Relaxed structures: TaNb2N3

Hydrostatic pressure was applied to TaNb2N3. The atoms and the lattice relaxed at each pressure.

TaNb2N3 (C2/m), unstable to distortion according to a learned potential, relaxed in PBE (VASP):
{"group": "C2/m", "cell": {"a": 5.451, "b": 9.309, "c": 5.409, "beta": 108.83}, "sites": [["N", "4i", 0.2212, 0, 0.7215], ["N", "8j", 0.2372, 0.1704, 0.2399], ["Nb", "2a", 0, 0, 0], ["Nb", "2d", 0, 0.5, 0.5], ["Nb", "4g", 0, 0.3523, 0], ["Ta", "4h", 0, 0.18, 0.5]]}

TaNb2N3 (C2/m), at 2.5 GPa, relaxed in PBE (VASP):
{"group": "C2/m", "cell": {"a": 5.437, "b": 9.286, "c": 5.394, "beta": 108.85}, "sites": [["N", "4i", 0.2214, 0, 0.7217], ["N", "8j", 0.2372, 0.1703, 0.2398], ["Nb", "2a", 0, 0, 0], ["Nb", "2d", 0, 0.5, 0.5], ["Nb", "4g", 0, 0.352, 0], ["Ta", "4h", 0, 0.1799, 0.5]]}

TaNb2N3 (C2/m), at 5 GPa, relaxed in PBE (VASP):
{"group": "C2/m", "cell": {"a": 5.423, "b": 9.264, "c": 5.379, "beta": 108.86}, "sites": [["N", "4i", 0.2216, 0, 0.7219], ["N", "8j", 0.2372, 0.1702, 0.2397], ["Nb", "2a", 0, 0, 0], ["Nb", "2d", 0, 0.5, 0.5], ["Nb", "4g", 0, 0.3518, 0], ["Ta", "4h", 0, 0.1798, 0.5]]}

TaNb2N3 (C2/m), at 7.5 GPa, relaxed in PBE (VASP):
{"group": "C2/m", "cell": {"a": 5.41, "b": 9.243, "c": 5.365, "beta": 108.87}, "sites": [["N", "4i", 0.2218, 0, 0.7221], ["N", "8j", 0.2372, 0.1701, 0.2396], ["Nb", "2a", 0, 0, 0], ["Nb", "2d", 0, 0.5, 0.5], ["Nb", "4g", 0, 0.3515, 0], ["Ta", "4h", 0, 0.1797, 0.5]]}
